Computed properties of BaCaPt (P4/nmm)

The starting structure is a calculated one from the Alexandria database (agm005667887).

How was it computed?
VASP relaxed the cell in PBEsol, with PBE PAW potentials (Ca_sv, Ba_sv_GW, Pt), a 520 eV cutoff, Gaussian smearing of 0.1 eV. That geometry also served for the hybrid HSE06 (VASP). A copy was also relaxed with the machine-learned potential PET-MAD-S 1.6 and r2SCAN (VASP).

Computing times, on virtual CPUs of a shared Intel Xeon server
Method | k-points | One run
PBEsol (VASP) | 7×7×4 | 2.3 min on 1 CPU
r2SCAN (VASP) | 7×7×4 | 6 min on 1 CPU
HSE06 (VASP) | 8×8×4 | 16 min on 16 CPUs
PET-MAD-S 1.6 | n/a | under 1 s on 1 CPU
One run is the wall time to compute the 6-atom cell from scratch, at fixed geometry with those k-points, plus any analysis of its bands, orbitals and charges, which differs between methods. HSE06 (VASP) takes its exact exchange from every second k-point along each axis.

HSE06 tends to make a metal's bands too wide and its moments too large, so a GGA is often nearer to measurement. The density of states is a broadened average over interpolated bands, and can be 20% or more from the value at the Fermi level itself.

What does the calculation predict?
Formation energy (eV/atom): PBEsol gives −0.626, PET-MAD-S 1.6 gives −0.751, r2SCAN gives −0.720
Volume per atom (Å³): PBEsol gives 29.91, PET-MAD-S 1.6 gives 30.96, r2SCAN gives 31.41
Bulk modulus (GPa): PBEsol gives 38, PET-MAD-S 1.6 gives 38, r2SCAN gives 36
Density of states at E_F (states/eV per atom): PBEsol gives 0.54, HSE06 gives 0.41, r2SCAN gives 0.51
Shear modulus (GPa): PBEsol gives 14, PET-MAD-S 1.6 gives 15, r2SCAN gives 12
Debye temperature from elasticity (K): PBEsol gives 152, PET-MAD-S 1.6 gives 158, r2SCAN gives 142

It has no band gap in PBEsol. It has none in HSE06 either. With 10×10×6 k-points in place of 7×7×4, PBEsol gives a density of states at E_F of 0.45 states/eV per atom.

What is known of its stability?
At 0 K, PBEsol finds no imaginary vibration at the zone centre.

Where are the atoms?
{"space_group": "P4/nmm (No. 129, origin choice 1)", "abc_angstrom": [4.745, 4.745, 7.971], "angles": [90, 90, 90], "sites": [["Ca", "2a", 0, 0, 0], ["Ba", "2c", 0.5, 0, 0.3664], ["Pt", "2c", 0, 0.5, 0.2239]]}